Relaxed structures: SrAl2Te4

In SrAl2Te4, one Al atom in 8 was replaced by Si, Ge or Sn. All runs used one cell of 28 atoms, in which the atoms and the lattice relaxed.

Si substituting for Al in SrAl2Te4 (Cccm), 1 in 8, relaxed in r2SCAN:
28
Lattice="6.7581 -0.0035 0 3.376 5.932 0 0 0 23.7306" pbc="T T T"
Te 5.189 0.929 0
Al 3.421 2.897 0
Si 6.77 3.069 0
Te 4.978 5.05 0
Te 1.715 2.951 2.009
Sr 3.376 5.928 2.973
Te 5.055 2.959 3.892
Te 1.597 0.948 5.925
Al 3.378 2.874 5.924
Al 6.742 3.051 5.922
Te 8.525 4.976 5.924
Te 5.061 2.963 7.948
Sr 10.127 5.926 8.896
Te 8.439 2.96 9.84
Te 5.147 0.946 11.865
Al 3.363 2.87 11.865
Al 6.757 3.053 11.865
Te 4.973 4.977 11.865
Te 8.439 2.96 13.891
Sr 10.127 5.926 14.835
Te 5.061 2.963 15.783
Te 1.597 0.948 17.805
Al 3.378 2.874 17.806
Al 6.742 3.051 17.809
Te 8.525 4.976 17.806
Te 5.055 2.959 19.839
Sr 3.376 5.928 20.758
Te 1.715 2.951 21.721

Si substituting for Al in SrAl2Te4 (Cccm), 1 in 8, relaxed in PBEsol:
28
Lattice="6.6769 -0.004 0 3.335 5.8026 0 0 0 23.202" pbc="T T T"
Te 5.143 0.851 0
Al 3.39 2.835 0
Si 6.69 3.006 0
Te 4.94 5 0
Te 1.692 2.891 2.018
Sr 3.339 5.797 2.911
Te 4.989 2.889 3.741
Te 1.582 0.864 5.796
Al 3.334 2.814 5.794
Al 6.659 2.979 5.788
Te 8.414 4.929 5.791
Te 4.999 2.899 7.833
Sr 10.001 5.796 8.698
Te 8.335 2.895 9.558
Te 5.077 0.864 11.601
Al 3.32 2.811 11.601
Al 6.673 2.984 11.601
Te 4.916 4.931 11.601
Te 8.335 2.895 13.644
Sr 10.001 5.796 14.504
Te 4.999 2.899 15.369
Te 1.582 0.864 17.406
Al 3.334 2.814 17.408
Al 6.659 2.979 17.414
Te 8.414 4.929 17.411
Te 4.989 2.889 19.461
Sr 3.339 5.797 20.291
Te 1.692 2.891 21.184

Si substituting for Al in SrAl2Te4 (Cccm), 1 in 8, relaxed in HSE06:
28
Lattice="6.7509 -0.0179 0 3.3597 5.8878 0 0 0 23.645" pbc="T T T"
Te 5.189 0.913 0
Al 3.415 2.871 0
Si 6.757 3.055 0
Te 4.948 5.03 0
Te 1.709 2.923 1.999
Sr 10.105 5.862 2.953
Te 5.045 2.929 3.867
Te 1.583 0.933 5.899
Al 3.371 2.844 5.896
Al 6.725 3.019 5.896
Te 8.515 4.93 5.901
Te 5.048 2.931 7.92
Sr 10.104 5.867 8.862
Te 8.425 2.923 9.801
Te 5.145 0.923 11.823
Al 3.354 2.835 11.823
Al 6.745 3.029 11.823
Te 4.954 4.941 11.823
Te 8.425 2.923 13.844
Sr 10.104 5.867 14.783
Te 5.048 2.931 15.725
Te 1.583 0.933 17.746
Al 3.371 2.844 17.749
Al 6.725 3.019 17.749
Te 8.515 4.93 17.744
Te 5.045 2.929 19.778
Sr 10.105 5.862 20.692
Te 1.709 2.923 21.646

Ge substituting for Al in SrAl2Te4 (Cccm), 1 in 8, relaxed in r2SCAN:
28
Lattice="6.7818 -0.0066 0 3.3852 5.9246 0 0 0 23.7594" pbc="T T T"
Te 5.121 0.867 0
Al 3.398 2.866 0
Ge 6.766 3.061 0
Te 4.889 5.06 0
Te 1.761 2.91 2.057
Sr 10.139 5.917 2.985
Te 5.087 2.969 3.912
Te 1.609 0.953 5.941
Al 3.399 2.873 5.938
Al 6.776 3.051 5.941
Te 8.564 4.971 5.948
Te 5.086 2.961 7.961
Sr 0.006 0.005 8.912
Te 1.697 2.968 9.857
Te 5.177 0.952 11.88
Al 3.385 2.871 11.88
Al 6.791 3.057 11.88
Te 4.998 4.976 11.88
Te 1.697 2.968 13.902
Sr 0.006 0.005 14.847
Te 5.086 2.961 15.799
Te 1.609 0.953 17.819
Al 3.399 2.873 17.822
Al 6.776 3.051 17.818
Te 8.564 4.971 17.811
Te 5.087 2.969 19.847
Sr 10.139 5.917 20.774
Te 1.761 2.91 21.702

Ge substituting for Al in SrAl2Te4 (Cccm), 1 in 8, relaxed in PBEsol:
28
Lattice="6.6994 -0.0069 0 3.3436 5.7963 0 0 0 23.2365" pbc="T T T"
Te 5.072 0.788 0
Al 3.368 2.805 0
Ge 6.689 2.998 0
Te 4.846 5.011 0
Te 1.746 2.844 2.07
Sr 6.67 -0.006 2.924
Te 5.021 2.906 3.764
Te 1.592 0.871 5.81
Al 3.354 2.816 5.807
Al 6.691 2.981 5.811
Te 8.451 4.926 5.82
Te 5.02 2.896 7.847
Sr 0.005 0.004 8.717
Te 1.674 2.902 9.578
Te 5.107 0.868 11.618
Al 3.341 2.809 11.618
Al 6.706 2.986 11.618
Te 4.94 4.927 11.618
Te 1.674 2.902 13.658
Sr 0.005 0.004 14.519
Te 5.02 2.896 15.389
Te 1.592 0.871 17.427
Al 3.354 2.816 17.43
Al 6.691 2.981 17.426
Te 8.451 4.926 17.416
Te 5.021 2.906 19.473
Sr 6.67 -0.006 20.312
Te 1.746 2.844 21.167

Ge substituting for Al in SrAl2Te4 (Cccm), 1 in 8, relaxed in HSE06:
28
Lattice="6.7697 -0.0205 0 3.3669 5.8825 0 0 0 23.6809" pbc="T T T"
Te 5.121 0.853 0
Al 3.391 2.841 0
Ge 6.754 3.057 0
Te 4.856 5.044 0
Te 1.758 2.884 2.052
Sr 10.103 5.859 2.972
Te 5.073 2.94 3.89
Te 1.593 0.937 5.918
Al 3.389 2.844 5.913
Al 6.753 3.019 5.919
Te 8.548 4.926 5.928
Te 5.069 2.93 7.937
Sr 0.007 0.003 8.882
Te 1.688 2.945 9.822
Te 5.17 0.927 11.84
Al 3.372 2.835 11.84
Al 6.773 3.033 11.84
Te 4.975 4.941 11.84
Te 1.688 2.945 13.859
Sr 0.007 0.003 14.799
Te 5.069 2.93 15.744
Te 1.593 0.937 17.763
Al 3.389 2.844 17.768
Al 6.753 3.019 17.761
Te 8.548 4.926 17.753
Te 5.073 2.94 19.791
Sr 10.103 5.859 20.709
Te 1.758 2.884 21.628

Sn substituting for Al in SrAl2Te4 (Cccm), 1 in 8, relaxed in r2SCAN:
28
Lattice="6.8654 -0.0527 0 3.3867 5.8871 0 0 0 23.8025" pbc="T T T"
Te 5.078 0.8 0
Al 3.341 2.779 0
Sn 6.814 3.162 0
Te 4.636 5.08 0
Te 1.834 2.798 2.157
Sr 10.159 5.832 3.032
Te 5.16 2.946 3.952
Te 1.623 0.949 5.971
Al 3.446 2.847 5.967
Al 6.856 2.993 5.981
Te 8.673 4.892 6
Te 5.145 2.915 7.987
Sr 0.036 0.009 8.944
Te 1.722 2.952 9.891
Te 5.255 0.921 11.901
Al 3.433 2.827 11.901
Al 6.877 3.021 11.901
Te 5.056 4.927 11.901
Te 1.722 2.952 13.912
Sr 0.036 0.009 14.858
Te 5.145 2.915 15.815
Te 1.623 0.949 17.831
Al 3.446 2.847 17.836
Al 6.856 2.993 17.821
Te 8.673 4.892 17.802
Te 5.16 2.946 19.85
Sr 10.159 5.832 20.771
Te 1.834 2.798 21.645

Sn substituting for Al in SrAl2Te4 (Cccm), 1 in 8, relaxed in PBEsol:
28
Lattice="6.7867 -0.0579 0 3.3424 5.747 0 0 0 23.2751" pbc="T T T"
Te 5.037 0.704 0
Al 3.315 2.697 0
Sn 6.76 3.102 0
Te 4.592 5.013 0
Te 1.83 2.714 2.176
Sr 6.68 -0.057 2.965
Te 5.097 2.886 3.797
Te 1.604 0.866 5.83
Al 3.399 2.786 5.825
Al 6.769 2.914 5.847
Te 8.557 4.836 5.875
Te 5.075 2.84 7.868
Sr 0.036 0.009 8.746
Te 1.695 2.883 9.61
Te 5.188 0.831 11.638
Al 3.386 2.753 11.638
Al 6.792 2.946 11.638
Te 4.992 4.868 11.638
Te 1.695 2.883 13.665
Sr 0.036 0.009 14.529
Te 5.075 2.84 15.408
Te 1.604 0.866 17.445
Al 3.399 2.786 17.45
Al 6.769 2.914 17.428
Te 8.557 4.836 17.4
Te 5.097 2.886 19.478
Sr 6.68 -0.057 20.31
Te 1.83 2.714 21.099

Sn substituting for Al in SrAl2Te4 (Cccm), 1 in 8, relaxed in HSE06:
28
Lattice="6.8356 -0.0446 0 3.3789 5.872 0 0 0 23.7166" pbc="T T T"
Te 5.026 0.774 0
Al 3.341 2.788 0
Sn 6.776 3.108 0
Te 4.665 5.084 0
Te 1.83 2.819 2.149
Sr 6.749 -0.039 3.017
Te 5.14 2.944 3.931
Te 1.613 0.944 5.946
Al 3.433 2.836 5.941
Al 6.829 2.997 5.957
Te 8.645 4.891 5.974
Te 5.125 2.911 7.96
Sr 0.035 0.007 8.91
Te 1.716 2.942 9.849
Te 5.239 0.918 11.858
Al 3.418 2.815 11.858
Al 6.85 3.02 11.858
Te 5.03 4.917 11.858
Te 1.716 2.942 13.867
Sr 0.035 0.007 14.807
Te 5.125 2.911 15.756
Te 8.645 4.891 17.742
Te 1.613 0.944 17.771
Al 3.433 2.836 17.775
Al 6.829 2.997 17.76
Te 5.14 2.944 19.786
Sr 6.749 -0.039 20.7
Te 1.83 2.819 21.567
